Crystal record: LiCuHgSnS4 (I-4)

This crystal was derived from AgCuHgSnS4 (I-4) by replacing Ag by Li.

How was it computed?
Structure relaxed by r2SCAN in a DFT program. Relaxed separately: the hybrid HSE06 and PBEsol.

Computing times, on virtual CPUs of a shared AMD EPYC server
Method | k-points | One run
r2SCAN | 6×6×6 | 61 s on 1 CPU
PBEsol | 6×6×6 | 28 s on 1 CPU
r2SCAN+SOC | 6×6×6 | 2.1 min on 1 CPU
PBE0 | 3×3×3 | 61 s on 1 CPU
HSE06 | 3×3×3 | 57 s on 1 CPU
One run is the wall time to compute the 8-atom cell from scratch, at fixed geometry with those k-points, plus any analysis of its bands, orbitals and charges, which differs between methods. Semilocal runs correct the energies, forces and stresses of PBE0 and HSE06 for a coarse k-mesh, and a single run's time leaves them out.

Spin-orbit coupling is left out of the properties listed below, though the crystal holds Hg. The formation energy's elemental references include the S8 molecule. The HSE06 k-mesh is coarse, which can put its gap about 0.1 eV off.

Where are the atoms?
{"space_group": "I-4 (No. 82)", "abc_angstrom": [5.658, 5.658, 11.017], "angles": [90, 90, 90], "sites": [["S", "8g", 0.229, 0.2522, 0.386], ["Cu", "2b", 0, 0, 0.5], ["Li", "2a", 0, 0, 0], ["Sn", "2c", 0, 0.5, 0.25], ["Hg", "2d", 0.5, 0, 0.25]]}

What does the calculation predict?
Property | Method and value
Band gap (eV) | r2SCAN gives 0.61, HSE06 gives 1.48, PBEsol gives 0.34
Formation energy (eV/atom) | r2SCAN gives −0.644, HSE06 gives −0.628, PBEsol gives −0.554
Volume per atom (Å³) | r2SCAN gives 22.04, HSE06 gives 22.17, PBEsol gives 21.56
Bulk modulus (GPa) | PBEsol gives 54
Harmonic-mean electron mass (m_e) | r2SCAN gives 0.152, HSE06 gives 0.191, PBEsol gives 0.099
Harmonic-mean hole mass (m_e) | r2SCAN gives 0.45, HSE06 gives 0.51, PBEsol gives 0.27

In r2SCAN the gap is direct; the valence edge is mainly S p and Cu d. PBE0 typically makes a semiconductor's gap 0.5 eV too wide. The hybrid PBE0 in a DFT program disagrees on the band gap, giving 2.15 eV.

What is known of its stability?
At 0 K, r2SCAN finds no imaginary vibration at the zone centre.